Crystal record: HfP2S6 (Fdd2)

This crystal was modelled from TiP2S6 (Fdd2) by replacing Ti by Hf.

The geometry is from PBEsol (GPAW, 550 eV cutoff) under symmetry constraints. Single-point runs followed with the hybrid HSE06 (VASP) and r2SCAN (VASP). Values from the machine-learned potential PET-MAD-S 1.6 follow a separate relaxation.

Computing times, on virtual CPUs of a shared server
Method | k-points | One run
PBEsol (GPAW) | 3×3×3 | 5.9 min on 6 CPUs
r2SCAN (VASP) | 3×3×3 | not given
HSE06 (VASP) | 2×2×2 | not given
PET-MAD-S 1.6 | n/a | under 1 s on 1 CPU
One run is the wall time to compute the 18-atom cell from scratch, at fixed geometry with those k-points, plus any analysis of its bands, orbitals and charges, which differs between methods.

The HSE06 k-mesh misses a band edge, which was reached by a step of 0.15 eV along the PBEsol bands. The formation energy's elemental references include orthorhombic P and the S8 molecule. In r2SCAN, the valence edge lies off the points of symmetry and was only roughly located, which at times puts the hole mass 10% or more off.

{"space_group": "Fdd2 (No. 43)", "abc_angstrom": [7.892, 11.483, 21.6], "angles": [90, 90, 90], "sites": [["P", "16b", 0.1092, 0.0623, 0.5623], ["S", "16b", 0.0105, 0.2252, 0.5716], ["S", "16b", 0.2277, 0.0256, 0.4804], ["S", "16b", 0.0158, 0.2195, 0.3847], ["Hf", "8a", 0, 0, 0.3994]]}

Hf has 6 S at 2.53 to 2.54 Å.

Band gap (eV): PBEsol gives 2.26, HSE06 gives 3.30, r2SCAN gives 2.69
Formation energy (eV/atom): PBEsol gives −0.694, PET-MAD-S 1.6 gives −0.839
Volume per atom (Å³): PBEsol gives 27.19, PET-MAD-S 1.6 gives 27.52
Bulk modulus (GPa): PET-MAD-S 1.6 gives 13
Harmonic-mean hole mass (m_e): r2SCAN gives 1.58

In PBEsol the gap is nearly direct; the valence edge is mainly S p; the conduction edge is mainly Hf d.

At 0 K, PET-MAD-S 1.6 finds no imaginary vibration in a supercell of 36 atoms.